Relaxed structures: La2OS2

Films of La2OS2 with (010) faces were cut to different thicknesses. Each has the bulk's composition, and bare surfaces. Indices refer to the conventional cell of the ordered crystal (Pnma). The in-plane lattice was held at the bulk's, and all atoms relaxed.

La2OS2 (Pnma), relaxed in PBE (VASP):
{"group": "Pnma", "cell": {"a": 16.081, "b": 4.08, "c": 7.132}, "sites": [["La", "4c", 0.0392, 0.75, 0.2088], ["La", "4c", 0.1718, 0.75, 0.758], ["O", "4c", 0.0327, 0.75, 0.8664], ["S", "4c", 0.1056, 0.25, 0.5144], ["S", "4c", 0.1745, 0.25, 0.0425]]}

The (010) surface of La2OS2 (Pnma), 4.1 Å film, relaxed in PBE (VASP):
20
Lattice="7.1323 0 0 0 16.0815 0 0 0 15.0398" pbc="T T F"
S 4.384 5.028 5.848
S 6.315 13.069 5.848
O 0.024 1.151 6.593
O 3.542 9.192 6.593
La 6.416 3.304 6.893
La 5.155 7.504 6.918
La 4.283 11.344 6.893
La 5.544 15.545 6.918
S 0.549 6.097 7.244
S 3.017 14.138 7.244
S 4.115 1.944 7.796
S 6.584 9.984 7.796
La 1.589 0.537 8.122
La 2.849 4.737 8.146
La 1.978 8.578 8.122
La 0.717 12.778 8.146
O 3.59 6.889 8.447
O 7.109 14.93 8.447
S 0.818 3.013 9.192
S 2.748 11.053 9.192

The (010) surface of La2OS2 (Pnma), 6.1 Å film, relaxed in PBE (VASP):
30
Lattice="7.1323 0 0 0 16.0815 0 0 0 17.0797" pbc="T T F"
O 6.919 1.532 5.491
O 3.78 9.573 5.491
S 4.487 5.505 6.405
S 6.211 13.546 6.405
La 6.366 3.318 6.513
La 2.819 7.899 6.473
La 4.332 11.358 6.513
La 0.747 15.94 6.473
S 0.782 5.856 6.751
S 2.784 13.897 6.751
S 4.616 2.139 8.54
S 1.075 2.326 8.54
La 2.77 4.613 8.54
La 5.938 7.033 8.54
O 3.647 7.449 8.54
S 6.082 10.179 8.54
S 2.491 10.367 8.54
La 0.796 12.654 8.54
La 4.761 15.073 8.54
O 7.051 15.49 8.54
S 0.782 5.856 10.329
S 2.784 13.897 10.329
La 6.366 3.318 10.567
La 2.819 7.899 10.607
La 4.332 11.358 10.567
La 0.747 15.94 10.607
S 4.487 5.505 10.674
S 6.211 13.546 10.674
O 6.919 1.532 11.589
O 3.78 9.573 11.589

The (010) surface of La2OS2 (Pnma), 8.2 Å film, relaxed in PBE (VASP):
40
Lattice="7.1323 0 0 0 16.0815 0 0 0 19.1195" pbc="T T F"
S 3.928 5.374 6.349
S 6.77 13.415 6.349
O 6.73 1.204 6.437
O 3.969 9.245 6.437
La 5.925 3.371 6.706
La 4.774 11.412 6.706
S 0.091 6.303 6.758
S 3.475 14.344 6.758
La 1.782 0.698 6.928
La 1.784 8.739 6.928
La 4.948 7.679 8.073
La 5.75 15.72 8.073
S 4.034 1.989 8.224
S 6.664 10.03 8.224
La 2.1 5.224 8.388
La 1.466 13.265 8.388
O 2.573 7.585 8.617
O 0.993 15.625 8.617
S 0.66 2.826 8.783
S 2.906 10.867 8.783
S 4.226 5.214 10.336
S 6.472 13.255 10.336
O 6.139 0.456 10.503
O 4.559 8.497 10.503
La 5.666 2.817 10.731
La 5.032 10.858 10.731
S 0.468 6.052 10.895
S 3.098 14.093 10.895
La 1.382 0.361 11.046
La 2.184 8.402 11.046
La 5.348 7.342 12.192
La 5.35 15.383 12.192
S 3.657 1.738 12.362
La 2.359 4.669 12.413
S 7.041 9.778 12.362
La 1.207 12.71 12.413
O 3.163 6.837 12.682
O 0.403 14.878 12.682
S 0.362 2.666 12.77
S 3.204 10.707 12.77
